Relaxed structures: Ag4GaSn

One point defect at a time was put into Ag4GaSn: Ga vacancy; B interstitial. The perfect cell has 24 atoms. Its lattice was held, and the atoms relaxed.

Ag4GaSn (C2/m), relaxed in r2SCAN:
{"group": "C2/m", "cell": {"a": 7.161, "b": 17.59, "c": 4.759, "beta": 131.65}, "sites": [["Ag", "8j", 0.1634, 0.4056, 0.9133], ["Ag", "8j", 0.1732, 0.1701, 0.4233], ["Ga", "4e", 0.25, 0.25, 0], ["Sn", "4i", 0.1982, 0, 0.4481]]}

Ag4GaSn (C2/m), relaxed in PBEsol:
{"group": "C2/m", "cell": {"a": 7.066, "b": 17.385, "c": 4.745, "beta": 132.19}, "sites": [["Ag", "8j", 0.1716, 0.4073, 0.9212], ["Ag", "8j", 0.1789, 0.1698, 0.4291], ["Ga", "4e", 0.25, 0.25, 0], ["Sn", "4i", 0.2026, 0, 0.4533]]}

A neutral Ga vacancy in Ag4GaSn (C2/m), 24-atom cell, relaxed in r2SCAN:
23
Lattice="4.7593 0 -5.3507 4.7593 0 5.3507 -2.3797 -8.7949 -2.6753" pbc="T T T"
Ag 2.385 -7.532 -5.996
Ag 4.717 -6.082 -4.951
Ag 4.762 -2.677 -4.811
Ag 2.382 -6.118 -3.272
Ag 2.331 -2.71 -3.062
Ga 2.38 0 -2.675
Sn -0.016 -4.463 -2.383
Sn 4.771 -4.444 -2.368
Ag -0.002 -7.413 -2.322
Ag 4.759 -7.404 -2.309
Ag 4.76 -1.426 -2.25
Ag 2.379 -7.369 -0.425
Ag 2.38 -1.391 -0.366
Ag 7.141 -1.382 -0.353
Sn 2.368 -4.351 -0.308
Sn 7.155 -4.332 -0.293
Ga 4.759 0 0
Ag 4.808 -6.085 0.387
Ag 4.757 -2.677 0.597
Ag 2.377 -6.117 2.135
Ag 2.422 -2.713 2.276
Ga 2.38 0 2.675
Ag 4.754 -1.263 3.321

A neutral Ga vacancy in Ag4GaSn (C2/m), 24-atom cell, relaxed in PBEsol:
23
Lattice="4.7454 0 -5.2359 4.7454 0 5.2359 -2.3727 -8.6927 -2.618" pbc="T T T"
Ag 2.377 -7.428 -5.83
Ag 4.7 -5.984 -4.869
Ag 4.747 -2.697 -4.756
Ag 2.376 -6.022 -3.151
Ag 2.324 -2.704 -2.975
Ga 2.373 0 -2.618
Sn 4.746 -4.386 -2.352
Ag -0.01 -7.315 -2.287
Ag 4.759 -7.32 -2.284
Sn -0.002 -4.392 -2.346
Ag 4.746 -1.422 -2.223
Ag 2.372 -7.271 -0.395
Sn 2.372 -4.307 -0.266
Sn 7.12 -4.301 -0.272
Ag 2.359 -1.373 -0.334
Ag 7.128 -1.377 -0.331
Ga 4.745 0 0
Ag 4.794 -5.989 0.357
Ag 4.743 -2.671 0.533
Ag 2.371 -5.996 2.138
Ag 2.418 -2.708 2.251
Ga 2.373 0 2.618
Ag 4.741 -1.265 3.212

A neutral B interstitial in Ag4GaSn (C2/m), 24-atom cell, relaxed in r2SCAN:
{"group": "C2", "cell": {"a": 7.161, "b": 17.59, "c": 7.161, "beta": 96.69}, "sites": [["Ag", "4c", 0.0316, 0.6577, 0.7168], ["Ag", "4c", 0.0341, 0.8209, 0.2145], ["Ag", "4c", 0.0398, 0.3184, 0.6997], ["Ag", "4c", 0.0458, 0.1599, 0.2137], ["Ag", "4c", 0.2021, 0.3932, 0.0442], ["Ag", "4c", 0.2044, 0.085, 0.542], ["Ag", "4c", 0.2085, 0.898, 0.5389], ["Ag", "4c", 0.2129, 0.578, 0.0423], ["B", "2a", 0, 0.2734, 0], ["Ga", "4c", 0.2195, 0.7315, 0.0112], ["Ga", "4c", 0.2328, 0.7417, 0.5066], ["Sn", "4c", 0.022, 0.9891, 0.2267], ["Sn", "4c", 0.0239, 0.4898, 0.7223]]}

A neutral B interstitial in Ag4GaSn (C2/m), 24-atom cell, relaxed in PBEsol:
{"group": "C2", "cell": {"a": 7.066, "b": 17.385, "c": 7.066, "beta": 95.63}, "sites": [["Ag", "4c", 0.0284, 0.6572, 0.7181], ["Ag", "4c", 0.0318, 0.8213, 0.2184], ["Ag", "4c", 0.039, 0.3191, 0.7009], ["Ag", "4c", 0.0426, 0.1612, 0.2129], ["Ag", "4c", 0.2046, 0.3929, 0.0401], ["Ag", "4c", 0.206, 0.0844, 0.5381], ["Ag", "4c", 0.2111, 0.8997, 0.5368], ["Ag", "4c", 0.2163, 0.5762, 0.0383], ["B", "2a", 0, 0.2743, 0], ["Ga", "4c", 0.2147, 0.7302, 0.013], ["Ga", "4c", 0.2341, 0.7419, 0.5094], ["Sn", "4c", 0.0217, 0.9892, 0.2272], ["Sn", "4c", 0.0219, 0.4895, 0.7235]]}
